Tetragonal Ag2UO4 from first principles

Ag2UO4 was modelled from Na2UO4 (I4/mmm) by replacing Na by Li, then replacing Li by Ag.

The geometry is from HSE06 (our DFT code, 420 eV cutoff) under symmetry constraints. Values from r2SCAN (our DFT code) and rVV10+U (our DFT code; an effective U of 4 eV on U f (orthogonalised atomic orbitals)) follow a separate relaxation.

Computing times, on virtual CPUs of a shared AMD EPYC server
Method | k-points | One run
HSE06 (our DFT code) | 6×6×6 | 2.4 min on 2 CPUs
HSE06 (VASP) | 4×4×4 | not given
r2SCAN (our DFT code) | 6×6×6 | 32 s on 1 CPU
rVV10+U (our DFT code) | 6×6×6 | 12 s on 1 CPU
revTPSS (VASP) | 6×6×6 | not given
TASK (VASP) | 6×6×6 | not given
DD-RSH-CAM (VASP) | 3×3×3 | not given
One run is the wall time to compute the 7-atom cell from scratch, at fixed geometry with those k-points, plus any analysis of its bands, orbitals and charges, which differs between methods. One run of DD-RSH-CAM (VASP) leaves out the run for its permittivity. Semilocal runs correct the energies, forces and stresses of HSE06 (VASP) for a coarse k-mesh, and a single run's time leaves them out.

A machine-learned potential finds that this structure, once disturbed, distorts and gains at least 70 meV per atom. Spin-orbit coupling is left out of the properties listed below, though it is strong in a 5f shell. Spin-orbit coupling splits 5f bands by about 1 eV, so the gaps, masses and densities of states of a method without it are rough.

Property | HSE06 | r2SCAN | rVV10+U
Band gap (eV) | 2.56 | 1.42 | 0.88
Formation energy (eV/atom) | −1.868 | −1.877 | n/a
Volume per atom (Å³) | 15.55 | 15.38 | 16.04
Bulk modulus (GPa) | n/a | n/a | 100

In HSE06 the gap is indirect; the valence edge is mainly O p and Ag d; the conduction edge is mainly Ag s. The hybrid DD-RSH-CAM in the program VASP disagrees on the band gap, giving 3.59 eV. All-electron LDA in the program Elk has no result, as it failed a test of convergence.

At 0 K, PBEsol in our DFT code finds no imaginary vibration at the zone centre, though the machine-learned potential SevenNet-0 finds it unstable, with imaginary vibration at the zone centre (down to 30i cm⁻¹).

The crystal is tetragonal (I4/mmm). Its primitive cell in POSCAR format:
Ag2UO4
1.0
0 -4.4096 0
-4.4096 0 0
2.2048 -2.2048 -5.5992
O Ag U
4 2 1
Direct
0.5 0 0
0 0.5 0
0.8341 0.1659 0.3318
0.1659 0.8341 0.6682
0.6343 0.3657 0.7315
0.3657 0.6343 0.2685
0 0 0